Relaxed structures: Hf4ZrS10

The amount of As in Hf4ZrS10 was varied, by putting it in place of one S atom (site 1 of 5) in cells of 30 and 15 atoms. In each cell the atoms and the lattice relaxed.

Hf4ZrS10 (C2/m), relaxed in r2SCAN+D3(BJ) (VASP):
{"group": "C2/m", "cell": {"a": 13.297, "b": 3.63, "c": 13.871, "beta": 93.23}, "sites": [["Hf", "4i", 0.1009, 0, 0.2993], ["Hf", "4i", 0.2002, 0.5, 0.0997], ["S", "4i", 0.0362, 0.5, 0.1841], ["S", "4i", 0.0641, 0, 0.6178], ["S", "4i", 0.1356, 0, 0.9845], ["S", "4i", 0.1659, 0.5, 0.4142], ["S", "4i", 0.2351, 0.5, 0.7852], ["Zr", "2d", 0, 0.5, 0.5]]}

Hf4ZrS10 (C2/m), relaxed in rev-vdW-DF2 (VASP):
{"group": "C2/m", "cell": {"a": 13.224, "b": 3.623, "c": 13.826, "beta": 93.42}, "sites": [["Hf", "4i", 0.1006, 0, 0.2994], ["Hf", "4i", 0.2001, 0.5, 0.0997], ["S", "4i", 0.034, 0.5, 0.1831], ["S", "4i", 0.0663, 0, 0.6185], ["S", "4i", 0.1335, 0, 0.9835], ["S", "4i", 0.1676, 0.5, 0.4154], ["S", "4i", 0.2332, 0.5, 0.784], ["Zr", "2d", 0, 0.5, 0.5]]}

As substituting for S (site 1 of 5) in Hf4ZrS10 (C2/m), 5% As, spin-polarized, relaxed in r2SCAN+D3(BJ) (VASP):
30
Lattice="-6.5541 1.8138 0.0776 -0.0004 7.2536 0 0.5837 -3.6267 -13.9924" pbc="T T T"
S -1.195 -0.004 -13.772
S -1.196 3.633 -13.766
Hf -3.424 0.004 -12.555
Hf -3.423 3.625 -12.558
S -5.638 -0.003 -11.346
S -5.641 3.633 -11.346
S -2.616 -1.812 -10.979
S -2.617 1.814 -10.982
Hf -4.843 1.818 -9.759
Hf -4.831 5.439 -9.759
S -0.517 0.001 -8.645
S -0.519 3.625 -8.634
S -4.031 0.006 -8.19
S -4.025 3.623 -8.194
Zr 0.269 -1.812 -7.03
Zr 0.272 1.818 -7.017
S -1.934 1.818 -5.722
S -1.965 5.411 -5.707
S -5.472 1.811 -5.301
As -5.282 5.463 -5.242
Hf -1.115 0 -4.152
Hf -1.119 3.618 -4.129
S -3.362 3.636 -2.947
S -3.36 7.249 -2.948
S -0.346 1.797 -2.551
S -0.338 5.451 -2.555
Hf -2.581 1.81 -1.357
Hf -2.561 5.443 -1.355
S -4.801 1.814 -0.151
S -4.796 5.442 -0.151

As substituting for S (site 1 of 5) in Hf4ZrS10 (C2/m), 5% As, spin-polarized, relaxed in rev-vdW-DF2 (VASP):
30
Lattice="-6.5246 1.8074 0.0896 0.002 7.2366 0.0024 0.605 -3.6227 -13.9308" pbc="T T T"
S -1.139 -0.012 -13.691
S -1.138 3.621 -13.684
Hf -3.387 -0.001 -12.488
Hf -3.385 3.61 -12.492
S -5.619 -0.009 -11.299
S -5.62 3.62 -11.298
S -2.562 -1.814 -10.906
S -2.561 1.803 -10.908
Hf -4.81 1.809 -9.699
Hf -4.793 5.421 -9.698
S -0.529 -0.002 -8.618
S -0.529 3.614 -8.606
S -3.981 0 -8.122
S -3.972 3.608 -8.126
Zr 0.27 -1.811 -6.998
Zr 0.277 1.81 -6.984
S -1.942 1.81 -5.709
S -1.974 5.399 -5.691
S -5.412 1.802 -5.259
As -5.209 5.446 -5.198
Hf -1.097 -0.001 -4.131
Hf -1.1 3.608 -4.114
S -3.361 3.632 -2.949
S -3.359 7.229 -2.945
S -0.31 1.792 -2.526
S -0.299 5.435 -2.528
Hf -2.566 1.806 -1.348
Hf -2.538 5.428 -1.342
S -4.801 1.809 -0.158
S -4.794 5.429 -0.157

As substituting for S (site 1 of 5) in Hf4ZrS10 (C2/m), 10% As, relaxed in r2SCAN+D3(BJ) (VASP):
15
Lattice="0 -3.6075 0 -6.5052 1.8038 0.0523 0.5232 0 -14.1765" pbc="T T T"
S -1.233 0 -13.958
Hf -3.461 0 -12.746
S -5.674 0 -11.527
S -2.645 -1.804 -11.166
Hf -4.858 -1.804 -9.939
S -0.585 0 -8.761
S -4.042 0 -8.377
Zr 0.218 -1.804 -7.168
S -1.957 -1.804 -5.734
As -5.251 -1.804 -5.369
Hf -1.113 0 -4.161
S -3.352 0 -2.957
S -0.33 -1.804 -2.573
Hf -2.549 -1.804 -1.365
S -4.779 -1.804 -0.155

As substituting for S (site 1 of 5) in Hf4ZrS10 (C2/m), 10% As, relaxed in rev-vdW-DF2 (VASP):
15
Lattice="0 -3.5989 0 -6.5048 1.7994 0.0738 0.571 0 -14.0402" pbc="T T T"
S -1.164 0 -13.799
Hf -3.416 0 -12.605
S -5.65 0 -11.413
S -2.584 -1.799 -11.016
Hf -4.822 -1.799 -9.809
S -0.577 0 -8.693
S -3.998 0 -8.238
Zr 0.226 -1.799 -7.089
S -1.975 -1.799 -5.706
As -5.196 -1.799 -5.276
Hf -1.103 0 -4.134
S -3.363 0 -2.955
S -0.298 -1.799 -2.536
Hf -2.539 -1.799 -1.35
S -4.792 -1.799 -0.164
